Computed properties of BaSrNi2C6 (Fm-3m)

BaSrNi2C6 was modelled from SrNiO3 (Pm-3m) by replacing 50% of the Sr by Ba in an ordered pattern, then replacing O by C.

We optimised the atoms and lattice with plane-wave PBEsol in our DFT code, keeping the symmetry. For comparison we relaxed it with the hybrid HSE06 (our DFT code) and LDA+U (VASP; U = 5.3 eV on Ni d).

Computing times, on virtual CPUs of a shared AMD EPYC server
Method | k-points | One run
PBEsol (our DFT code) | 8×8×8 | 44 s on 1 CPU
LDA+U (VASP) | 8×8×8 | not given
r2SCAN (our DFT code) | 8×8×8 | 46 s on 1 CPU
TM (VASP) | 8×8×8 | not given
HSE06 (our DFT code) | 8×8×8 | 59 s on 16 CPUs
PBEsol+DMFT (w2dynamics) | 10×10×10 | not given
One run is the wall time to compute the 10-atom cell from scratch, at fixed geometry with those k-points, plus any analysis of its bands, orbitals and charges, which differs between methods. DMFT's k-points and times are for primitive cells, which can have fewer atoms, and one run covers its bands and all the iterations of its loop.

A machine-learned potential finds that this structure, once disturbed, distorts and gains at least 1451 meV per atom. The formation energy's elemental references include diamond-cubic C. HSE06 tends to make a metal's bands too wide and its moments too large, so a GGA is often nearer to measurement. The density of states is a broadened average over interpolated bands, and can be 20% or more from the value at the Fermi level itself. Bulk BaSrNi2C6 was computed with parallel spins. At its relaxed geometry under PBEsol, one antiparallel start ends about 25 meV per magnetic atom higher, and no other order was tried.

Property | PBEsol | HSE06 | LDA+U
Formation energy (eV/atom) | 1.753 | n/a | n/a
Spin moment per atom (μB) | 0.38 | 1.17 | 0.00
Volume per atom (Å³) | 12.35 | n/a | n/a
Density of states at E_F (states/eV per atom) | 0.99 | 0.30 | 1.01
Highest phonon at Γ (cm⁻¹) | 485 | n/a | n/a

It has no band gap in PBEsol, and the states at the Fermi level are mainly C p and Ni d. It has none in HSE06 either. Dynamical mean-field theory (PBEsol+DMFT in w2dynamics; U = 8.9 eV and J = 0.93 eV on Ni d) describes the paramagnet at 600 K. Such results depend on U and J. The paramagnet is a Fermi liquid. It has a mass enhancement of 1.0 and no large unscreened d moment.

At 0 K, PBEsol finds it unstable, with imaginary vibration at the zone centre (down to 254i cm⁻¹), though r2SCAN in our DFT code finds no imaginary vibration at the zone centre. In PBEsol it is unstable against its elements.

The crystal is cubic (Fm-3m). Its primitive cell in extended XYZ format, in Å:
10
Lattice="3.953 0 3.953 0 3.953 3.953 0 -3.953 3.953" pbc="T T T"
C 0 1.976 1.976
C 0 -1.976 1.976
C 1.976 0 1.976
C 1.976 0 5.929
C 1.976 -1.976 3.953
C 1.976 1.976 3.953
Ni 1.976 -1.976 5.929
Ni 1.976 1.976 5.929
Ba 0 0 0
Sr 0 0 3.953